Relaxed structures: Ba2YTaO6

In Ba2YTaO6, one Y atom in 4 was replaced by Ca or Hf. All runs used one cell of 40 atoms, in which the atoms and the lattice relaxed.

Ba2YTaO6 (I4/m), relaxed in r2SCAN:
{"group": "I4/m", "cell": {"a": 5.965, "c": 8.481}, "sites": [["Ba", "4d", 0, 0.5, 0.25], ["O", "4e", 0, 0, 0.2645], ["O", "8h", 0.2092, 0.7386, 0.5], ["Ta", "2b", 0, 0, 0.5], ["Y", "2a", 0, 0, 0]]}

Ba2YTaO6 (I4/m), relaxed in r2SCAN+D3(BJ):
{"group": "I4/m", "cell": {"a": 5.947, "c": 8.461}, "sites": [["Ba", "4d", 0, 0.5, 0.25], ["O", "4e", 0, 0, 0.2643], ["O", "8h", 0.2087, 0.7378, 0.5], ["Ta", "2b", 0, 0, 0.5], ["Y", "2a", 0, 0, 0]]}

Ca substituting for Y in Ba2YTaO6 (I4/m), 1 in 4, spin-polarized, relaxed in r2SCAN:
{"group": "I4/m", "cell": {"a": 8.45, "c": 16.994}, "sites": [["Ba", "16i", 0.2467, 0.7532, 0.1238], ["Ca", "2a", 0, 0, 0], ["O", "4e", 0, 0, 0.1354], ["O", "4e", 0, 0, 0.3688], ["O", "8g", 0, 0.5, 0.1181], ["O", "8h", 0.0265, 0.2685, 0], ["O", "8h", 0.0265, 0.2644, 0.5], ["O", "16i", 0.0262, 0.7645, 0.2513], ["Ta", "4c", 0, 0.5, 0], ["Ta", "4e", 0, 0, 0.2509], ["Y", "2b", 0, 0, 0.5], ["Y", "4d", 0, 0.5, 0.25]]}

Ca substituting for Y in Ba2YTaO6 (I4/m), 1 in 4, spin-polarized, relaxed in PBEsol:
{"group": "I4/m", "cell": {"a": 8.385, "c": 16.922}, "sites": [["Ba", "16i", 0.2468, 0.7532, 0.1237], ["Ca", "2a", 0, 0, 0], ["O", "4e", 0, 0, 0.1349], ["O", "4e", 0, 0, 0.3691], ["O", "8g", 0, 0.5, 0.1184], ["O", "8h", 0.0353, 0.2639, 0.5], ["O", "8h", 0.0355, 0.268, 0], ["O", "16i", 0.0338, 0.764, 0.2514], ["Ta", "4c", 0, 0.5, 0], ["Ta", "4e", 0, 0, 0.2508], ["Y", "2b", 0, 0, 0.5], ["Y", "4d", 0, 0.5, 0.25]]}

Ca substituting for Y in Ba2YTaO6 (I4/m), 1 in 4, spin-polarized, relaxed in r2SCAN+D3(BJ):
{"group": "I4/m", "cell": {"a": 8.424, "c": 16.947}, "sites": [["Ba", "16i", 0.2467, 0.7532, 0.1238], ["Ca", "2a", 0, 0, 0], ["O", "4e", 0, 0, 0.1352], ["O", "4e", 0, 0, 0.3689], ["O", "8g", 0, 0.5, 0.1181], ["O", "8h", 0.0269, 0.2682, 0], ["O", "8h", 0.027, 0.2642, 0.5], ["O", "16i", 0.0269, 0.7643, 0.2513], ["Ta", "4c", 0, 0.5, 0], ["Ta", "4e", 0, 0, 0.2509], ["Y", "2b", 0, 0, 0.5], ["Y", "4d", 0, 0.5, 0.25]]}

Hf substituting for Y in Ba2YTaO6 (I4/m), 1 in 4, relaxed in r2SCAN:
{"group": "I4/m", "cell": {"a": 8.398, "c": 16.857}, "sites": [["Ba", "16i", 0.2489, 0.2499, 0.1246], ["Hf", "2a", 0, 0, 0], ["O", "4e", 0, 0, 0.1244], ["O", "4e", 0, 0, 0.3659], ["O", "8g", 0, 0.5, 0.1177], ["O", "8h", 0.0049, 0.2535, 0], ["O", "8h", 0.0055, 0.2643, 0.5], ["O", "16i", 0.0206, 0.7645, 0.2465], ["Ta", "4c", 0, 0.5, 0], ["Ta", "4e", 0, 0, 0.2485], ["Y", "2b", 0, 0, 0.5], ["Y", "4d", 0, 0.5, 0.25]]}

Hf substituting for Y in Ba2YTaO6 (I4/m), 1 in 4, relaxed in PBEsol:
{"group": "I4/m", "cell": {"a": 8.338, "c": 16.792}, "sites": [["Ba", "16i", 0.249, 0.2504, 0.1241], ["Hf", "2a", 0, 0, 0], ["O", "4e", 0, 0, 0.1246], ["O", "4e", 0, 0, 0.3663], ["O", "8g", 0, 0.5, 0.1181], ["O", "8h", 0.0105, 0.2535, 0], ["O", "8h", 0.0121, 0.2636, 0.5], ["O", "16i", 0.0341, 0.7642, 0.2467], ["Ta", "4c", 0, 0.5, 0], ["Ta", "4e", 0, 0, 0.2485], ["Y", "2b", 0, 0, 0.5], ["Y", "4d", 0, 0.5, 0.25]]}

Hf substituting for Y in Ba2YTaO6 (I4/m), 1 in 4, relaxed in r2SCAN+D3(BJ):
{"group": "I4/m", "cell": {"a": 8.373, "c": 16.816}, "sites": [["Ba", "16i", 0.2491, 0.2502, 0.1245], ["Hf", "2a", 0, 0, 0], ["O", "4e", 0, 0, 0.1245], ["O", "4e", 0, 0, 0.366], ["O", "8g", 0, 0.5, 0.1178], ["O", "8h", 0.0057, 0.2535, 0], ["O", "8h", 0.0065, 0.2641, 0.5], ["O", "16i", 0.0231, 0.7644, 0.2466], ["Ta", "4c", 0, 0.5, 0], ["Ta", "4e", 0, 0, 0.2485], ["Y", "2b", 0, 0, 0.5], ["Y", "4d", 0, 0.5, 0.25]]}
